Crystal record: KLaSSe (R3m)

The starting structure is a calculated one from the Alexandria database (agm005198416).

We optimised the atoms and lattice with plane-wave HSE06 in our DFT code, keeping the symmetry. We then ran r2SCAN+SOC (our DFT code) on the result. For comparison we relaxed it with r2SCAN (our DFT code) and the machine-learned potential PET-MAD-S 1.6.

Computing times, on virtual CPUs of a shared AMD EPYC server
Method | k-points | One run
HSE06 (our DFT code) | 8×8×8 | 59 s on 6 CPUs
HSE06 (VASP) | 4×4×4 | not given
r2SCAN (our DFT code) | 8×8×8 | 50 s on 1 CPU
r2SCAN+SOC (our DFT code) | 8×8×8 | 2.1 min on 1 CPU
PET-MAD-S 1.6 | n/a | under 1 s on 1 CPU
One run is the wall time to compute the 4-atom cell from scratch, at fixed geometry with those k-points, plus any analysis of its bands, orbitals and charges, which differs between methods. Semilocal runs correct the energies, forces and stresses of HSE06 (VASP) for a coarse k-mesh, and a single run's time leaves them out.

The formation energy's elemental references include the S8 molecule.

The crystal is trigonal (R3m). Its primitive cell in POSCAR format:
KLaSSe
1.0
4.3539 0 0
-2.177 -3.7706 0
0 2.5137 -7.5029
S K Se La
1 1 1 1
Direct
0.7626 0.5252 0.2878
0.9999 0.9998 0.9997
0.236 0.4721 0.7081
0.4949 0.9899 0.4848

K has 3 S at 3.32 and 3 Se at 3.33 Å; La has 3 S at 2.92 and 3 Se at 3.02 Å.

Property | Method and value
Band gap (eV) | HSE06 gives 3.19, r2SCAN gives 2.76, r2SCAN+SOC gives 2.67
Formation energy (eV/atom) | HSE06 gives −2.067, r2SCAN gives −2.161, PET-MAD-S 1.6 gives −2.191
Volume per atom (Å³) | HSE06 gives 30.79, r2SCAN gives 30.77, PET-MAD-S 1.6 gives 30.54
Bulk modulus (GPa) | PET-MAD-S 1.6 gives 36
Harmonic-mean electron mass (m_e) | r2SCAN gives 0.684, r2SCAN+SOC gives 0.685
Harmonic-mean hole mass (m_e) | r2SCAN gives 0.80, r2SCAN+SOC gives 0.80
Shear modulus (GPa) | PET-MAD-S 1.6 gives 22
Debye temperature from elasticity (K) | PET-MAD-S 1.6 gives 252

In HSE06 the gap is indirect; the valence edge is mainly Se p and S p; the conduction edge is mainly La d.

At 0 K, PBEsol in our DFT code finds no imaginary vibration at the zone centre.